Relaxed structures: CdO

In CdO, one Cd atom in 16 was replaced by Al, Ga or In. All runs used one cell of 32 atoms, in which the atoms and the lattice relaxed.

Al substituting for Cd in CdO (P42/mnm), 1 in 16, relaxed in r2SCAN:
{"group": "Imm2", "cell": {"a": 8.635, "b": 14.456, "c": 8.46}, "sites": [["Al", "2b", 0, 0.5, 0.1735], ["Cd", "2a", 0, 0, 0.1932], ["Cd", "2a", 0, 0, 0.8215], ["Cd", "2b", 0, 0.5, 0.8147], ["Cd", "4d", 0, 0.2527, 0.8108], ["Cd", "4d", 0, 0.2528, 0.1873], ["Cd", "8e", 0.1847, 0.376, 0.4873], ["Cd", "8e", 0.1889, 0.123, 0.5071], ["O", "4c", 0.1589, 0.5, 0.0348], ["O", "4c", 0.1803, 0, 0.0073], ["O", "4d", 0, 0.1241, 0.6824], ["O", "4d", 0, 0.1279, 0.328], ["O", "4d", 0, 0.3776, 0.6703], ["O", "4d", 0, 0.3971, 0.2911], ["O", "8e", 0.1808, 0.2498, 0.9989]]}

Al substituting for Cd in CdO (P42/mnm), 1 in 16, relaxed in PBEsol:
{"group": "Imm2", "cell": {"a": 8.627, "b": 14.354, "c": 8.45}, "sites": [["Al", "2b", 0, 0.5, 0.826], ["Cd", "2a", 0, 0, 0.1791], ["Cd", "2a", 0, 0, 0.8072], ["Cd", "2b", 0, 0.5, 0.1847], ["Cd", "4d", 0, 0.2525, 0.8128], ["Cd", "4d", 0, 0.2527, 0.1892], ["Cd", "8e", 0.1847, 0.376, 0.5121], ["Cd", "8e", 0.1888, 0.1233, 0.4929], ["O", "4c", 0.1592, 0.5, 0.9662], ["O", "4c", 0.1792, 0, 0.9933], ["O", "4d", 0, 0.1241, 0.3189], ["O", "4d", 0, 0.1277, 0.6712], ["O", "4d", 0, 0.3777, 0.3303], ["O", "4d", 0, 0.3962, 0.7071], ["O", "8e", 0.1797, 0.2497, 0.0013]]}

Ga substituting for Cd in CdO (P42/mnm), 1 in 16, relaxed in r2SCAN:
{"group": "Imm2", "cell": {"a": 8.642, "b": 14.506, "c": 8.498}, "sites": [["Cd", "2a", 0, 0, 0.1802], ["Cd", "2a", 0, 0, 0.8081], ["Cd", "2b", 0, 0.5, 0.1869], ["Cd", "4d", 0, 0.2516, 0.8134], ["Cd", "4d", 0, 0.2523, 0.1888], ["Cd", "8e", 0.1858, 0.3759, 0.5093], ["Cd", "8e", 0.188, 0.124, 0.4938], ["Ga", "2b", 0, 0.5, 0.824], ["O", "4c", 0.1627, 0.5, 0.9727], ["O", "4c", 0.1798, 0, 0.9942], ["O", "4d", 0, 0.1243, 0.318], ["O", "4d", 0, 0.1273, 0.6731], ["O", "4d", 0, 0.3769, 0.3286], ["O", "4d", 0, 0.3929, 0.7032], ["O", "8e", 0.1803, 0.2498, 0.0011]]}

Ga substituting for Cd in CdO (P42/mnm), 1 in 16, relaxed in PBEsol:
{"group": "Imm2", "cell": {"a": 8.636, "b": 14.394, "c": 8.492}, "sites": [["Cd", "2a", 0, 0, 0.1917], ["Cd", "2a", 0, 0, 0.8195], ["Cd", "2b", 0, 0.5, 0.8136], ["Cd", "4d", 0, 0.2513, 0.1864], ["Cd", "4d", 0, 0.2522, 0.8112], ["Cd", "8e", 0.1857, 0.3759, 0.4912], ["Cd", "8e", 0.1879, 0.1242, 0.5062], ["Ga", "2b", 0, 0.5, 0.1765], ["O", "4c", 0.1626, 0.5, 0.0262], ["O", "4c", 0.1786, 0, 0.0054], ["O", "4d", 0, 0.1243, 0.6807], ["O", "4d", 0, 0.1271, 0.3279], ["O", "4d", 0, 0.3769, 0.6706], ["O", "4d", 0, 0.3921, 0.2987], ["O", "8e", 0.1791, 0.2497, 0.9987]]}

In substituting for Cd in CdO (P42/mnm), 1 in 16, relaxed in r2SCAN:
{"group": "Imm2", "cell": {"a": 8.644, "b": 14.63, "c": 8.6}, "sites": [["Cd", "2a", 0, 0, 0.1867], ["Cd", "2a", 0, 0, 0.8161], ["Cd", "2b", 0, 0.5, 0.1893], ["Cd", "4d", 0, 0.2496, 0.8137], ["Cd", "4d", 0, 0.2497, 0.1871], ["Cd", "8e", 0.1856, 0.1253, 0.4996], ["Cd", "8e", 0.1878, 0.3745, 0.4989], ["In", "2b", 0, 0.5, 0.8157], ["O", "4c", 0.1723, 0.5, 0.9878], ["O", "4c", 0.1808, 0, 0.0015], ["O", "4d", 0, 0.1247, 0.3215], ["O", "4d", 0, 0.1248, 0.679], ["O", "4d", 0, 0.3752, 0.3222], ["O", "4d", 0, 0.3813, 0.6862], ["O", "8e", 0.1792, 0.2505, 0.0001]]}

In substituting for Cd in CdO (P42/mnm), 1 in 16, relaxed in PBEsol:
{"group": "Imm2", "cell": {"a": 8.64, "b": 14.503, "c": 8.596}, "sites": [["Cd", "2a", 0, 0, 0.1864], ["Cd", "2a", 0, 0, 0.8158], ["Cd", "2b", 0, 0.5, 0.1892], ["Cd", "4d", 0, 0.2493, 0.8139], ["Cd", "4d", 0, 0.2497, 0.187], ["Cd", "8e", 0.1855, 0.1255, 0.4993], ["Cd", "8e", 0.1876, 0.3746, 0.4989], ["In", "2b", 0, 0.5, 0.816], ["O", "4c", 0.1719, 0.5, 0.9891], ["O", "4c", 0.1793, 0, 0.0013], ["O", "4d", 0, 0.1247, 0.3225], ["O", "4d", 0, 0.1248, 0.6774], ["O", "4d", 0, 0.3752, 0.3236], ["O", "4d", 0, 0.3807, 0.6848], ["O", "8e", 0.1779, 0.2504, 0.0002]]}
